Relaxed structures: Na4TeO5

Biaxial strain was applied to Na4TeO5 in the (110) plane. Positive strain is tensile. Indices refer to the conventional cell of the ordered crystal (I4). The atoms and the rest of the lattice relaxed, so that the only stress is the imposed one.

Na4TeO5 (I4), relaxed in HSE06:
{"group": "I4", "cell": {"a": 7.302, "c": 4.854}, "sites": [["Na", "8c", 0.1009, 0.2985, 0.031], ["O", "2a", 0, 0, 0.1075], ["O", "8c", 0.0745, 0.2461, 0.5499], ["Te", "2a", 0, 0, 0.4909]]}

Na4TeO5 (I4), -0.5% biaxial strain in the (110) plane, relaxed in HSE06:
{"group": "C2", "cell": {"a": 10.276, "b": 4.829, "c": 7.276, "beta": 134.69}, "sites": [["Na", "4c", 0.1008, 0.0314, 0.8021], ["Na", "4c", 0.2008, 0.5319, 0.601], ["O", "2a", 0, 0.1058, 0], ["O", "4c", 0.0753, 0.5493, 0.828], ["O", "4c", 0.2455, 0.5498, 0.3199], ["Te", "2a", 0, 0.4912, 0]]}

Na4TeO5 (I4), -0.5% biaxial strain in the (110) plane, relaxed in PBEsol:
{"group": "C2", "cell": {"a": 10.306, "b": 4.775, "c": 7.299, "beta": 134.7}, "sites": [["Na", "4c", 0.1007, 0.0337, 0.8019], ["Na", "4c", 0.2009, 0.5342, 0.6011], ["O", "2a", 0, 0.0982, 0], ["O", "4c", 0.0762, 0.5483, 0.8265], ["O", "4c", 0.248, 0.5488, 0.3234], ["Te", "2a", 0, 0.4939, 0]]}

Na4TeO5 (I4), -0.5% biaxial strain in the (110) plane, relaxed in r2SCAN:
{"group": "C2", "cell": {"a": 10.181, "b": 4.806, "c": 7.215, "beta": 134.75}, "sites": [["Na", "4c", 0.095, 0.0327, 0.7943], ["Na", "4c", 0.199, 0.533, 0.6043], ["O", "2a", 0, 0.1029, 0], ["O", "4c", 0.0785, 0.5486, 0.8279], ["O", "4c", 0.2494, 0.5488, 0.327], ["Te", "2a", 0, 0.4927, 0]]}

Na4TeO5 (I4), +0.5% biaxial strain in the (110) plane, relaxed in HSE06:
{"group": "C2", "cell": {"a": 10.309, "b": 4.878, "c": 7.296, "beta": 134.66}, "sites": [["Na", "4c", 0.1021, 0.0301, 0.8043], ["Na", "4c", 0.2016, 0.5307, 0.6008], ["O", "2a", 0, 0.1092, 0], ["O", "4c", 0.0747, 0.5498, 0.828], ["O", "4c", 0.2447, 0.5505, 0.3185], ["Te", "2a", 0, 0.4906, 0]]}

Na4TeO5 (I4), +0.5% biaxial strain in the (110) plane, relaxed in PBEsol:
{"group": "C2", "cell": {"a": 10.341, "b": 4.823, "c": 7.321, "beta": 134.69}, "sites": [["Na", "4c", 0.1018, 0.0325, 0.804], ["Na", "4c", 0.2016, 0.533, 0.6008], ["O", "2a", 0, 0.1016, 0], ["O", "4c", 0.0756, 0.5488, 0.8266], ["O", "4c", 0.2473, 0.5493, 0.322], ["Te", "2a", 0, 0.493, 0]]}

Na4TeO5 (I4), +0.5% biaxial strain in the (110) plane, relaxed in r2SCAN:
{"group": "C2", "cell": {"a": 10.215, "b": 4.854, "c": 7.237, "beta": 134.72}, "sites": [["Na", "4c", 0.0962, 0.0315, 0.7963], ["Na", "4c", 0.1997, 0.5319, 0.6041], ["O", "2a", 0, 0.1063, 0], ["O", "4c", 0.0779, 0.549, 0.8279], ["O", "4c", 0.2485, 0.5494, 0.3255], ["Te", "2a", 0, 0.492, 0]]}

Na4TeO5 (I4), +1% biaxial strain in the (110) plane, relaxed in HSE06:
{"group": "C2", "cell": {"a": 10.291, "b": 4.902, "c": 7.287, "beta": 134.3}, "sites": [["Na", "4c", 0.1034, 0.029, 0.8063], ["Na", "4c", 0.2017, 0.5303, 0.601], ["O", "2a", 0, 0.111, 0], ["O", "4c", 0.0749, 0.5498, 0.8274], ["O", "4c", 0.2432, 0.5512, 0.3164], ["Te", "2a", 0, 0.4904, 0]]}

Na4TeO5 (I4), +1% biaxial strain in the (110) plane, other dimensions held, relaxed in HSE06:
{"group": "C2", "cell": {"a": 10.328, "b": 4.902, "c": 7.339, "beta": 134.71}, "sites": [["Na", "4c", 0.103, 0.0295, 0.806], ["Na", "4c", 0.2021, 0.53, 0.5995], ["O", "2a", 0, 0.1109, 0], ["O", "4c", 0.0745, 0.5503, 0.829], ["O", "4c", 0.2445, 0.5506, 0.3174], ["Te", "2a", 0, 0.4904, 0]]}

Na4TeO5 (I4), +1% biaxial strain in the (110) plane, other dimensions held, relaxed in PBEsol:
{"group": "C2", "cell": {"a": 10.358, "b": 4.847, "c": 7.361, "beta": 134.71}, "sites": [["Na", "4c", 0.1028, 0.032, 0.8057], ["Na", "4c", 0.2021, 0.5325, 0.5997], ["O", "2a", 0, 0.1032, 0], ["O", "4c", 0.0754, 0.5491, 0.8274], ["O", "4c", 0.247, 0.5494, 0.3208], ["Te", "2a", 0, 0.4926, 0]]}

Na4TeO5 (I4), +1% biaxial strain in the (110) plane, other dimensions held, relaxed in r2SCAN:
{"group": "C2", "cell": {"a": 10.232, "b": 4.878, "c": 7.271, "beta": 134.71}, "sites": [["Na", "4c", 0.0972, 0.031, 0.798], ["Na", "4c", 0.2001, 0.5314, 0.6032], ["O", "2a", 0, 0.1078, 0], ["O", "4c", 0.0776, 0.5493, 0.8285], ["O", "4c", 0.2481, 0.5495, 0.3242], ["Te", "2a", 0, 0.4917, 0]]}
